CdHg4SeTe4 (R-3m)

This crystal was derived from CdZn4SeTe4 (R-3m; itself made from ZnTe by substitution) by replacing Zn by Hg.

Method
Structure relaxed by r2SCAN in our DFT code. Relaxed separately: PBEsol (VASP) and the machine-learned potential MACE-MPA-0.

Computing times, on virtual CPUs of a shared Intel Xeon (Granite Rapids) server
Method | k-points | One run
r2SCAN (our DFT code) | 8×8×8 | 4 min on 2 CPUs
r2SCAN (VASP) | 8×8×8 | not given
PBEsol (VASP) | 8×8×8 | not given
r2SCAN+D3(BJ) (our DFT code) | 8×8×8 | 2.2 min on 2 CPUs
MACE-MPA-0 | n/a | under 1 s on 1 CPU
One run is the wall time to compute the 10-atom cell from scratch, at fixed geometry with those k-points, plus any analysis of its bands, orbitals and charges, which differs between methods.

A machine-learned potential finds that this structure, once disturbed, distorts and gains at least 108 meV per atom. The density of states is a broadened average over interpolated bands, and can be 20% or more from the value at the Fermi level itself.

Structure
data_CdHg4SeTe4
_symmetry_space_group_name_H-M 'R-3m'
_symmetry_Int_Tables_number 166
_cell_length_a 4.246
_cell_length_b 4.246
_cell_length_c 52.544
_cell_angle_alpha 90
_cell_angle_beta 90
_cell_angle_gamma 120
loop_
_atom_site_label
_atom_site_fract_x
_atom_site_fract_y
_atom_site_fract_z
Hg1 0 0 0.3032
Hg2 0 0 0.0979
Se1 0 0 0
Cd1 0 0 0.5
Te1 0 0 0.3979
Te2 0 0 0.2001

Properties
Formation energy (eV/atom): r2SCAN gives −0.124, PBEsol gives −0.100, MACE-MPA-0 gives −0.094
Volume per atom (Å³): r2SCAN gives 27.35, PBEsol gives 26.32, MACE-MPA-0 gives 28.47
Density of states at E_F (states/eV per atom): r2SCAN gives 0.47, PBEsol gives 0.50

It has no band gap in r2SCAN, and the states at the Fermi level are mainly Te p. With 10×10×10 k-points in place of 8×8×8, r2SCAN gives a density of states at E_F of 0.53 states/eV per atom.

Stability
At 0 K, MACE-MPA-0 finds it unstable, with imaginary vibration at the zone centre (down to 58i cm⁻¹).